Relaxed structures: TaNbCN

A uniaxial stress strained TaNbCN along [100]. Positive strain is tensile. Indices refer to the conventional cell of the ordered crystal (Pm). On the hexagonal axes of the simpler crystal in which Nb and Ta aren't told apart, [100] is of the type <10-10>. The atoms and the rest of the lattice relaxed, so that the only stress is the imposed one.

TaNbCN (Pm), unstable to distortion according to a learned potential, relaxed in PBEsol (Quantum ESPRESSO):
{"group": "Pm", "cell": {"a": 5.624, "b": 3.228, "c": 5.858, "beta": 90.11}, "sites": [["C", "1a", 0.3345, 0, 0.6414], ["C", "1b", 0.8364, 0.5, 0.6257], ["N", "1a", 0.6634, 0, 0.1383], ["N", "1b", 0.1651, 0.5, 0.1338], ["Nb", "1b", 0.1721, 0.5, 0.4805], ["Nb", "1b", 0.833, 0.5, 0.9705], ["Ta", "1a", 0.3327, 0, 0.988], ["Ta", "1a", 0.6628, 0, 0.4818]]}

TaNbCN (Pm), unstable to distortion according to a learned potential, relaxed in PBE (CP2K):
{"group": "Pm", "cell": {"a": 5.718, "b": 3.265, "c": 5.873, "beta": 90.49}, "sites": [["C", "1a", 0.3404, 0, 0.6408], ["C", "1b", 0.8346, 0.5, 0.6238], ["N", "1a", 0.6528, 0, 0.1391], ["N", "1b", 0.1725, 0.5, 0.1327], ["Nb", "1b", 0.1716, 0.5, 0.4844], ["Nb", "1b", 0.8366, 0.5, 0.9707], ["Ta", "1a", 0.3283, 0, 0.9871], ["Ta", "1a", 0.6633, 0, 0.4814]]}

TaNbCN (Pm), -3% uniaxial strain along [100], relaxed in r2SCAN (VASP):
{"group": "Pm", "cell": {"a": 5.535, "b": 3.297, "c": 5.905, "beta": 90.76}, "sites": [["C", "1a", 0.3223, 0, 0.3612], ["C", "1b", 0.8295, 0.5, 0.3728], ["N", "1a", 0.6716, 0, 0.8572], ["N", "1b", 0.175, 0.5, 0.8682], ["Nb", "1b", 0.1705, 0.5, 0.5221], ["Nb", "1b", 0.8312, 0.5, 0.0288], ["Ta", "1a", 0.337, 0, 0.0156], ["Ta", "1a", 0.663, 0, 0.5142]]}

TaNbCN (Pm), -3% uniaxial strain along [100], relaxed in PBEsol (Quantum ESPRESSO):
{"group": "Pm", "cell": {"a": 5.457, "b": 3.278, "c": 5.893, "beta": 91.26}, "sites": [["C", "1a", 0.3183, 0, 0.359], ["C", "1b", 0.8256, 0.5, 0.3718], ["N", "1a", 0.6765, 0, 0.8589], ["N", "1b", 0.1752, 0.5, 0.8668], ["Nb", "1b", 0.1702, 0.5, 0.5229], ["Nb", "1b", 0.8336, 0.5, 0.0288], ["Ta", "1a", 0.3383, 0, 0.0149], ["Ta", "1a", 0.6622, 0, 0.5169]]}

TaNbCN (Pm), -3% uniaxial strain along [100], relaxed in PBE (CP2K):
{"group": "Pm", "cell": {"a": 5.546, "b": 3.3, "c": 5.931, "beta": 90.15}, "sites": [["C", "1a", 0.3299, 0, 0.3603], ["C", "1b", 0.8283, 0.5, 0.3727], ["N", "1a", 0.6619, 0, 0.8568], ["N", "1b", 0.1796, 0.5, 0.8666], ["Nb", "1b", 0.1708, 0.5, 0.5197], ["Nb", "1b", 0.834, 0.5, 0.0293], ["Ta", "1a", 0.3309, 0, 0.0164], ["Ta", "1a", 0.6645, 0, 0.5182]]}

TaNbCN (Pm), -1.5% uniaxial strain along [100], relaxed in r2SCAN (VASP):
{"group": "Pm", "cell": {"a": 5.62, "b": 3.274, "c": 5.887, "beta": 90.3}, "sites": [["C", "1a", 0.334, 0, 0.6388], ["C", "1b", 0.8335, 0.5, 0.6265], ["N", "1a", 0.6591, 0, 0.1391], ["N", "1b", 0.1731, 0.5, 0.1349], ["Nb", "1b", 0.1714, 0.5, 0.483], ["Nb", "1b", 0.836, 0.5, 0.9708], ["Ta", "1a", 0.3286, 0, 0.985], ["Ta", "1a", 0.6642, 0, 0.4821]]}

TaNbCN (Pm), -1.5% uniaxial strain along [100], relaxed in PBEsol (Quantum ESPRESSO):
{"group": "Pm", "cell": {"a": 5.541, "b": 3.248, "c": 5.882, "beta": 90.43}, "sites": [["C", "1a", 0.3273, 0, 0.3592], ["C", "1b", 0.8322, 0.5, 0.3727], ["N", "1a", 0.6691, 0, 0.8594], ["N", "1b", 0.1695, 0.5, 0.8665], ["Nb", "1b", 0.1711, 0.5, 0.5217], ["Nb", "1b", 0.8324, 0.5, 0.0291], ["Ta", "1a", 0.3354, 0, 0.014], ["Ta", "1a", 0.6628, 0, 0.5173]]}

TaNbCN (Pm), -1.5% uniaxial strain along [100], relaxed in PBE (CP2K):
{"group": "Pm", "cell": {"a": 5.632, "b": 3.279, "c": 5.909, "beta": 90.25}, "sites": [["C", "1a", 0.3356, 0, 0.6406], ["C", "1b", 0.832, 0.5, 0.6255], ["N", "1a", 0.6571, 0, 0.1415], ["N", "1b", 0.1756, 0.5, 0.1333], ["Nb", "1b", 0.1714, 0.5, 0.4821], ["Nb", "1b", 0.8351, 0.5, 0.9702], ["Ta", "1a", 0.3294, 0, 0.9853], ["Ta", "1a", 0.6639, 0, 0.4815]]}

TaNbCN (Pm), +1.5% uniaxial strain along [100], relaxed in r2SCAN (VASP):
{"group": "Pm", "cell": {"a": 5.791, "b": 3.249, "c": 5.812, "beta": 90.86}, "sites": [["C", "1a", 0.3443, 0, 0.6394], ["C", "1b", 0.8374, 0.5, 0.6226], ["N", "1a", 0.6492, 0, 0.1324], ["N", "1b", 0.1688, 0.5, 0.1361], ["Nb", "1b", 0.1719, 0.5, 0.4902], ["Nb", "1b", 0.8419, 0.5, 0.9714], ["Ta", "1a", 0.3239, 0, 0.9882], ["Ta", "1a", 0.6627, 0, 0.4797]]}

TaNbCN (Pm), +1.5% uniaxial strain along [100], relaxed in PBEsol (Quantum ESPRESSO):
{"group": "Pm", "cell": {"a": 5.71, "b": 3.212, "c": 5.821, "beta": 90.56}, "sites": [["C", "1a", 0.3399, 0, 0.6409], ["C", "1b", 0.84, 0.5, 0.6247], ["N", "1a", 0.6586, 0, 0.1368], ["N", "1b", 0.1618, 0.5, 0.1325], ["Nb", "1b", 0.1718, 0.5, 0.4819], ["Nb", "1b", 0.8336, 0.5, 0.9715], ["Ta", "1a", 0.3316, 0, 0.9894], ["Ta", "1a", 0.6627, 0, 0.4823]]}

TaNbCN (Pm), +1.5% uniaxial strain along [100], relaxed in PBE (CP2K):
{"group": "Pm", "cell": {"a": 5.803, "b": 3.254, "c": 5.83, "beta": 90.68}, "sites": [["C", "1a", 0.3442, 0, 0.6401], ["C", "1b", 0.8365, 0.5, 0.6227], ["N", "1a", 0.6486, 0, 0.1368], ["N", "1b", 0.1706, 0.5, 0.1316], ["Nb", "1b", 0.1709, 0.5, 0.4866], ["Nb", "1b", 0.8387, 0.5, 0.9723], ["Ta", "1a", 0.3279, 0, 0.9882], ["Ta", "1a", 0.6626, 0, 0.4816]]}

TaNbCN (Pm), +3% uniaxial strain along [100], relaxed in r2SCAN (VASP):
{"group": "Pm", "cell": {"a": 5.768, "b": 3.238, "c": 5.877, "beta": 90.81}, "sites": [["C", "1a", 0.6376, 0, 0.3451], ["C", "1b", 0.6224, 0.5, 0.8385], ["N", "1a", 0.1317, 0, 0.6469], ["N", "1b", 0.1337, 0.5, 0.1676], ["Nb", "1b", 0.4907, 0.5, 0.1702], ["Nb", "1b", 0.9738, 0.5, 0.8435], ["Ta", "1a", 0.4813, 0, 0.6618], ["Ta", "1a", 0.9887, 0, 0.3264]]}

TaNbCN (Pm), +3% uniaxial strain along [100], relaxed in PBEsol (Quantum ESPRESSO):
{"group": "Pm", "cell": {"a": 5.777, "b": 3.201, "c": 5.794, "beta": 90.73}, "sites": [["C", "1a", 0.6398, 0, 0.3431], ["C", "1b", 0.6239, 0.5, 0.8418], ["N", "1a", 0.1348, 0, 0.6546], ["N", "1b", 0.1314, 0.5, 0.1602], ["Nb", "1b", 0.4838, 0.5, 0.1708], ["Nb", "1b", 0.9732, 0.5, 0.8357], ["Ta", "1a", 0.4827, 0, 0.6621], ["Ta", "1a", 0.9904, 0, 0.3316]]}

TaNbCN (Pm), +3% uniaxial strain along [100], relaxed in PBE (CP2K):
{"group": "Pm", "cell": {"a": 5.778, "b": 3.248, "c": 5.889, "beta": 90.63}, "sites": [["C", "1a", 0.6376, 0, 0.3455], ["C", "1b", 0.6227, 0.5, 0.837], ["N", "1a", 0.1355, 0, 0.6455], ["N", "1b", 0.1293, 0.5, 0.1705], ["Nb", "1b", 0.4879, 0.5, 0.1689], ["Nb", "1b", 0.9756, 0.5, 0.841], ["Ta", "1a", 0.483, 0, 0.6621], ["Ta", "1a", 0.9884, 0, 0.3296]]}

TaNbCN (Pm), +3% uniaxial strain along [100], other dimensions held, relaxed in r2SCAN (VASP):
{"group": "Pm", "cell": {"a": 5.851, "b": 3.261, "c": 5.877, "beta": 90.8}, "sites": [["C", "1a", 0.6395, 0, 0.3451], ["C", "1b", 0.6218, 0.5, 0.8373], ["N", "1a", 0.1322, 0, 0.6465], ["N", "1b", 0.1359, 0.5, 0.1696], ["Nb", "1b", 0.4916, 0.5, 0.1716], ["Nb", "1b", 0.9711, 0.5, 0.8446], ["Ta", "1a", 0.4794, 0, 0.6614], ["Ta", "1a", 0.9886, 0, 0.3239]]}

TaNbCN (Pm), +3% uniaxial strain along [100], other dimensions held, relaxed in PBEsol (Quantum ESPRESSO):
{"group": "Pm", "cell": {"a": 5.794, "b": 3.228, "c": 5.858, "beta": 90.17}, "sites": [["C", "1a", 0.3404, 0, 0.6399], ["C", "1b", 0.8392, 0.5, 0.6247], ["N", "1a", 0.6554, 0, 0.1366], ["N", "1b", 0.1631, 0.5, 0.1319], ["Nb", "1b", 0.1708, 0.5, 0.4827], ["Nb", "1b", 0.8363, 0.5, 0.9725], ["Ta", "1a", 0.3325, 0, 0.9892], ["Ta", "1a", 0.6623, 0, 0.4824]]}

TaNbCN (Pm), +3% uniaxial strain along [100], other dimensions held, relaxed in PBE (CP2K):
{"group": "Pm", "cell": {"a": 5.873, "b": 3.265, "c": 5.889, "beta": 90.56}, "sites": [["C", "1a", 0.6401, 0, 0.345], ["C", "1b", 0.6221, 0.5, 0.8365], ["N", "1a", 0.1371, 0, 0.6462], ["N", "1b", 0.1308, 0.5, 0.1709], ["Nb", "1b", 0.4874, 0.5, 0.1704], ["Nb", "1b", 0.9722, 0.5, 0.8406], ["Ta", "1a", 0.4818, 0, 0.6616], ["Ta", "1a", 0.9885, 0, 0.3289]]}
